Crystal record: Ni2GeS4 (I-42m)

This crystal was built from Mn2GeSe4 (I-42m) by replacing Se by S, then replacing Mn by Co, then replacing Co by Ni.

We optimised the atoms and lattice with plane-wave r2SCAN in our DFT code, keeping the symmetry. We then ran the hybrid HSE06 (our DFT code) on the result. For comparison we relaxed it with PBEsol (GPAW) and the machine-learned potential MACE-MPA-0.

Computing times, on virtual CPUs of a shared AMD EPYC server
Method | k-points | One run
r2SCAN (our DFT code) | 11×11×11 | 2.2 min on 1 CPU
r2SCAN (GPAW) | 11×11×11 | not given
PBEsol (GPAW) | 11×11×11 | not given
TM (VASP) | 11×11×11 | not given
r2SCAN+rVV10 (our DFT code) | 11×11×11 | 58 s on 1 CPU
HSE06 (our DFT code) | 10×10×10 | 60 s on 16 CPUs
MACE-MPA-0 | n/a | under 1 s on 1 CPU
PBEsol+DMFT (w2dynamics) | 8×8×8 | not given
One run is the wall time to compute the 7-atom cell from scratch, at fixed geometry with those k-points, plus any analysis of its bands, orbitals and charges, which differs between methods. DMFT's k-points and times are for primitive cells, which can have fewer atoms, and one run covers its bands and all the iterations of its loop.

The properties listed below are for a state with no moment on Ni. The formation energy's elemental references include the S8 molecule. HSE06 tends to make a metal's bands too wide and its moments too large, so a GGA is often nearer to measurement. The density of states is a broadened average over interpolated bands, and can be 20% or more from the value at the Fermi level itself. A review of the runs doubts the band gap, formation energy and density of states from HSE06 (our DFT code), r2SCAN (our DFT code), r2SCAN+rVV10 (our DFT code) and TM (VASP), as a missing or small moment may come from starting with too little spin, or none.

Property | Method and value
Formation energy (eV/atom) | r2SCAN gives −0.346, PBEsol gives −0.324, MACE-MPA-0 gives −0.252
Volume per atom (Å³) | r2SCAN gives 18.60, PBEsol gives 17.70, MACE-MPA-0 gives 19.35
Bulk modulus (GPa) | MACE-MPA-0 gives 41
Density of states at E_F (states/eV per atom) | r2SCAN gives 0.79, HSE06 gives 0.61, PBEsol gives 0.72
Highest phonon at Γ (cm⁻¹) | MACE-MPA-0 gives 329

It has no band gap in r2SCAN, and the states at the Fermi level are mainly Ni d and S p. It has none in HSE06 either. Dynamical mean-field theory (PBEsol+DMFT in w2dynamics; U = 8.5 eV and J = 0.93 eV on Ni d; a static U of 3 eV on S p) describes the paramagnet at 600 K. Such results depend on U and J, and some true Mott insulators stay metals. The paramagnet is a Fermi liquid. It has a mass enhancement of 1.4 and no large unscreened d moment.

At 0 K, local-orbital PBEsol in the program CP2K finds no imaginary vibration at the zone centre.

The crystal is tetragonal (I-42m). Its primitive cell in POSCAR format:
Ni2GeS4
1.0
-2.5659 2.5659 4.945
2.5659 -2.5659 4.945
2.5659 2.5659 -4.945
Ni Ge S
2 1 4
Direct
0.25 0.75 0.5
0.75 0.25 0.5
0 0 0
0.8745 0.3853 0
0.6147 0.6147 0.4893
0.3853 0.8745 0
0.1255 0.1255 0.5107